Relaxed structures: WMoO6

Biaxial strain was applied to WMoO6 in the (001) plane. Positive strain is tensile. Indices refer to the conventional cell of the ordered crystal (Pm). The atoms and the rest of the lattice relaxed, so that the only stress is the imposed one.

WMoO6 (Pm), -3% biaxial strain in the (001) plane, relaxed in rVV10:
{"group": "Pm", "cell": {"a": 3.759, "b": 3.633, "c": 7.662, "beta": 102.79}, "sites": [["Mo", "1b", 0.3595, 0.5, 0.2827], ["O", "1a", 0.093, 0, 0.6718], ["O", "1a", 0.4519, 0, 0.3658], ["O", "1a", 0.7222, 0, 0.944], ["O", "1b", 0.275, 0.5, 0.0573], ["O", "1b", 0.5595, 0.5, 0.6346], ["O", "1b", 0.9113, 0.5, 0.3288], ["W", "1a", 0.6277, 0, 0.715]]}

WMoO6 (Pm), -1.5% biaxial strain in the (001) plane, relaxed in rVV10:
{"group": "Pm", "cell": {"a": 3.817, "b": 3.69, "c": 7.458, "beta": 103.1}, "sites": [["Mo", "1b", 0.3528, 0.5, 0.2849], ["O", "1a", 0.0948, 0, 0.6735], ["O", "1a", 0.4495, 0, 0.3657], ["O", "1a", 0.7249, 0, 0.9479], ["O", "1b", 0.2741, 0.5, 0.0533], ["O", "1b", 0.559, 0.5, 0.6357], ["O", "1b", 0.9095, 0.5, 0.3265], ["W", "1a", 0.6355, 0, 0.7124]]}

WMoO6 (Pm), +1.5% biaxial strain in the (001) plane, relaxed in rVV10:
{"group": "Pm", "cell": {"a": 3.934, "b": 3.802, "c": 7.145, "beta": 103.83}, "sites": [["Mo", "1b", 0.3385, 0.5, 0.2891], ["O", "1a", 0.0962, 0, 0.6755], ["O", "1a", 0.4404, 0, 0.3655], ["O", "1a", 0.728, 0, 0.9543], ["O", "1b", 0.2723, 0.5, 0.047], ["O", "1b", 0.5651, 0.5, 0.6374], ["O", "1b", 0.9075, 0.5, 0.3234], ["W", "1a", 0.652, 0, 0.7079]]}

WMoO6 (Pm), +3% biaxial strain in the (001) plane, relaxed in rVV10:
{"group": "Pm", "cell": {"a": 3.992, "b": 3.858, "c": 7.016, "beta": 104.24}, "sites": [["Mo", "1b", 0.3314, 0.5, 0.2911], ["O", "1a", 0.0962, 0, 0.6764], ["O", "1a", 0.4346, 0, 0.3657], ["O", "1a", 0.7288, 0, 0.957], ["O", "1b", 0.2717, 0.5, 0.0444], ["O", "1b", 0.5702, 0.5, 0.6375], ["O", "1b", 0.9069, 0.5, 0.322], ["W", "1a", 0.66, 0, 0.7058]]}

WMoO6 (Pm), +3% biaxial strain in the (001) plane, other dimensions held, relaxed in rVV10:
{"group": "Pm", "cell": {"a": 3.992, "b": 3.858, "c": 7.301, "beta": 103.83}, "sites": [["Mo", "1b", 0.3355, 0.5, 0.2974], ["O", "1a", 0.0933, 0, 0.6713], ["O", "1a", 0.4367, 0, 0.3698], ["O", "1a", 0.7229, 0, 0.9407], ["O", "1b", 0.2781, 0.5, 0.0608], ["O", "1b", 0.5679, 0.5, 0.6333], ["O", "1b", 0.9097, 0.5, 0.327], ["W", "1a", 0.656, 0, 0.6998]]}
